Relaxed structures: Sb4SSe3Te2

One point defect at a time was put into Sb4SSe3Te2: S-on-Se antisite (site 1 of 3); Te-on-Se antisite (site 1 of 3); Se vacancy (site 3 of 3). The perfect cell has 30 atoms. Its lattice was held, and the atoms relaxed.

Sb4SSe3Te2 (P1), relaxed in rev-vdW-DF2 (VASP):
30
Lattice="0.8356 4.1196 -7.085 -9.7227 -2.0598 0.0627 -0.8356 8.2393 7.085" pbc="T T T"
Sb -1.367 4.118 -4.909
Te -5.607 2.062 -4.224
Se 0.329 2.061 -3.551
Se 0.329 6.18 -3.551
S -2.965 4.119 -2.759
S -2.965 8.238 -2.759
Sb -7.695 2.06 -2.089
Sb -7.695 6.18 -2.089
Sb -1.736 2.057 -1.433
Sb -1.736 6.177 -1.433
Te -6.028 0.002 -0.722
Te -6.028 4.122 -0.722
Te -6.028 8.242 -0.722
Se -0.108 0.001 -0.018
Se -0.108 4.12 -0.018
Se -0.108 8.24 -0.018
Se -3.564 2.057 0.792
Se -3.564 6.176 0.792
Se -3.564 10.296 0.792
Sb -8.062 0.001 1.45
Sb -8.062 4.121 1.45
Sb -8.062 8.241 1.45
Sb -2.202 4.118 2.176
Sb -2.202 8.238 2.176
Te -6.442 2.062 2.861
Te -6.442 6.181 2.861
Se -0.506 6.18 3.534
S -3.8 8.238 4.326
Sb -8.531 6.18 4.996
Sb -2.572 6.177 5.652

A neutral S-on-Se antisite (site 1 of 3) in Sb4SSe3Te2 (P1), 30-atom cell, relaxed in rev-vdW-DF2 (VASP):
30
Lattice="0.8356 4.1196 -7.085 -9.7227 -2.0598 0.0627 -0.8356 8.2393 7.085" pbc="T T T"
Sb -1.366 4.073 -4.938
Te -5.601 2.066 -4.236
Se 0.336 2.062 -3.552
Se 0.325 6.17 -3.556
S -2.976 4.101 -2.762
S -2.968 8.222 -2.761
Sb -7.686 2.057 -2.089
Sb -7.706 6.184 -2.091
Sb -1.76 2.059 -1.44
Sb -1.748 6.169 -1.442
Sb -1.74 10.298 -1.407
Te -6.025 -0.01 -0.711
Te -6.036 4.128 -0.715
Te -6.024 8.246 -0.718
Se -0.096 4.131 -0.011
Se -0.126 8.248 -0.026
Se -3.569 2.044 0.78
Se -3.568 6.189 0.789
S -3.411 10.299 0.836
Sb -8.072 0 1.448
Sb -8.071 4.116 1.448
Sb -8.059 8.244 1.453
Sb -2.209 4.118 2.176
Sb -2.217 8.283 2.161
Te -6.454 2.06 2.857
Te -6.438 6.179 2.862
Se -0.544 6.19 3.553
S -3.813 8.278 4.328
Sb -8.52 6.177 4.995
Se -0.948 8.224 7.065

A neutral S-on-Se antisite (site 1 of 3) in Sb4SSe3Te2 (P1), 30-atom cell, relaxed in optB88-vdW (CP2K):
30
Lattice="0.8558 4.2059 -7.2302 -9.8025 -2.1029 0.0823 -0.8558 8.4117 7.2302" pbc="T T T"
Sb -1.388 4.142 -5.036
Te -5.625 2.114 -4.303
Se 0.333 2.11 -3.62
Se 0.324 6.3 -3.617
S -3.019 4.191 -2.816
S -3.007 8.386 -2.847
Sb -7.743 2.101 -2.117
Sb -7.766 6.316 -2.114
Sb -1.77 2.095 -1.468
Sb -1.746 6.28 -1.471
Sb -1.708 10.486 -1.456
Te -6.067 -0.011 -0.715
Te -6.08 4.215 -0.719
Te -6.065 8.422 -0.719
Se -0.141 8.44 -0.055
Se -0.099 4.231 -0.027
Se -3.603 2.08 0.798
Se -3.607 6.319 0.821
S -3.487 10.511 0.912
Sb -8.093 -0.007 1.499
Sb -8.07 4.194 1.492
Sb -8.085 8.419 1.506
Sb -2.255 4.204 2.225
Sb -2.288 8.485 2.219
Te -6.499 2.101 2.93
Te -6.475 6.313 2.941
Se -0.588 6.309 3.657
S -3.881 8.486 4.39
Sb -8.569 6.308 5.119
Se -0.99 8.384 7.194

A neutral Te-on-Se antisite (site 1 of 3) in Sb4SSe3Te2 (P1), 30-atom cell, relaxed in rev-vdW-DF2 (VASP):
30
Lattice="0.8356 4.1196 -7.085 -9.7227 -2.0598 0.0627 -0.8356 8.2393 7.085" pbc="T T T"
Sb -1.351 4.175 -4.872
Te -5.638 2.059 -4.192
Se 0.321 2.061 -3.548
Se 0.338 6.208 -3.54
S -2.96 8.255 -2.76
S -2.954 4.141 -2.749
Sb -7.733 2.078 -2.085
Sb -7.696 6.164 -2.094
Sb -1.716 2.059 -1.42
Sb -1.73 6.184 -1.421
Te -6.051 0.036 -0.746
Te -6.017 4.112 -0.734
Te -6.046 8.22 -0.736
Se -0.102 0.017 -0.014
Se -0.128 4.112 -0.02
Se -0.081 8.229 -0.012
Se -3.562 2.07 0.804
Se -3.561 6.164 0.793
Te -3.728 10.297 0.762
Sb -8.073 8.232 1.446
Sb -8.057 0.007 1.455
Sb -8.035 4.123 1.452
Sb -2.197 4.117 2.171
Sb -2.169 8.185 2.199
Te -6.427 2.059 2.868
Te -6.442 6.187 2.86
Se -0.446 6.154 3.515
S -3.776 8.195 4.316
Sb -8.538 6.178 4.993
Sb -2.536 6.169 5.605

A neutral Te-on-Se antisite (site 1 of 3) in Sb4SSe3Te2 (P1), 30-atom cell, relaxed in optB88-vdW (CP2K):
30
Lattice="0.8558 4.2059 -7.2302 -9.8025 -2.1029 0.0823 -0.8558 8.4117 7.2302" pbc="T T T"
Sb -1.38 4.264 -4.956
Te -5.666 2.103 -4.267
Se 0.313 2.1 -3.609
Se 0.343 6.343 -3.604
S -2.999 4.243 -2.827
S -3.006 8.439 -2.822
Sb -7.771 2.126 -2.107
Sb -7.749 6.29 -2.123
Sb -1.706 2.094 -1.437
Sb -1.736 6.31 -1.447
Te -6.103 0.031 -0.747
Te -6.065 4.2 -0.736
Te -6.101 8.395 -0.736
Se -0.112 0.031 -0.038
Se -0.151 4.192 -0.041
Se -0.09 8.402 -0.022
Se -3.592 2.112 0.839
Se -3.588 6.291 0.813
Te -3.744 10.512 0.786
Sb -8.089 0.008 1.509
Sb -8.07 4.211 1.508
Sb -8.103 8.396 1.497
Sb -2.232 4.205 2.227
Sb -2.202 8.357 2.252
Te -6.477 2.105 2.945
Te -6.493 6.314 2.931
Se -0.457 6.279 3.587
S -3.844 8.351 4.391
Sb -8.617 6.306 5.114
Sb -2.573 6.298 5.721

A neutral Se vacancy (site 3 of 3) in Sb4SSe3Te2 (P1), 30-atom cell, relaxed in rev-vdW-DF2 (VASP):
29
Lattice="0.8356 4.1196 -7.085 -9.7227 -2.0598 0.0627 -0.8356 8.2393 7.085" pbc="T T T"
Sb -1.332 4.485 -4.6
Te -5.522 2.038 -4.274
Se 0.327 2.097 -3.498
S -3.07 4.222 -2.759
S -2.941 8.17 -2.825
Sb -7.636 2.109 -2.1
Sb -7.717 6.139 -2.115
Sb -1.594 6.079 -1.841
Sb -1.681 1.916 -1.397
Sb -1.785 10.232 -1.343
Te -6.114 8.159 -0.784
Te -6.116 0.038 -0.705
Te -6.005 4.149 -0.681
Se 0 4.094 -0.074
Se -0.172 0.019 -0.005
Se -0.079 8.278 0.01
Se -3.597 10.151 0.689
Se -3.572 2.115 0.873
Se -3.451 6.109 0.893
Sb -8.131 4.108 1.443
Sb -8.022 0.026 1.488
Sb -8.082 8.2 1.46
Sb -2.234 8.225 2.134
Sb -2.19 4.117 2.171
Te -6.436 2.105 2.858
Te -6.494 6.19 2.887
Se -0.448 6.198 3.542
S -3.809 8.246 4.37
Sb -8.68 6.176 4.944

A neutral Se vacancy (site 3 of 3) in Sb4SSe3Te2 (P1), 30-atom cell, relaxed in optB88-vdW (CP2K):
29
Lattice="0.8558 4.2059 -7.2302 -9.8025 -2.1029 0.0823 -0.8558 8.4117 7.2302" pbc="T T T"
Sb -1.37 4.594 -4.681
Te -5.542 2.094 -4.34
Se 0.326 2.105 -3.556
S -2.993 8.324 -2.896
S -3.129 4.332 -2.838
Sb -7.684 2.132 -2.09
Sb -7.75 6.285 -2.127
Sb -1.645 6.193 -1.878
Sb -1.675 1.905 -1.455
Sb -1.785 10.421 -1.324
Te -6.122 8.329 -0.783
Te -6.128 0.046 -0.704
Te -6.066 4.229 -0.694
Se -0.208 0.006 -0.034
Se -9.783 2.107 0.002
Se -0.109 8.48 0
Se -3.632 10.344 0.694
Se -3.603 2.169 0.927
Se -3.521 6.242 0.938
Sb -8.036 0.012 1.524
Sb -8.195 4.172 1.49
Sb -8.065 8.37 1.511
Sb -2.266 4.228 2.213
Sb -2.269 8.393 2.188
Te -6.507 2.145 2.926
Te -6.532 6.32 2.964
Se -0.44 6.349 3.618
S -3.879 8.472 4.445
Sb -8.735 6.299 5.043
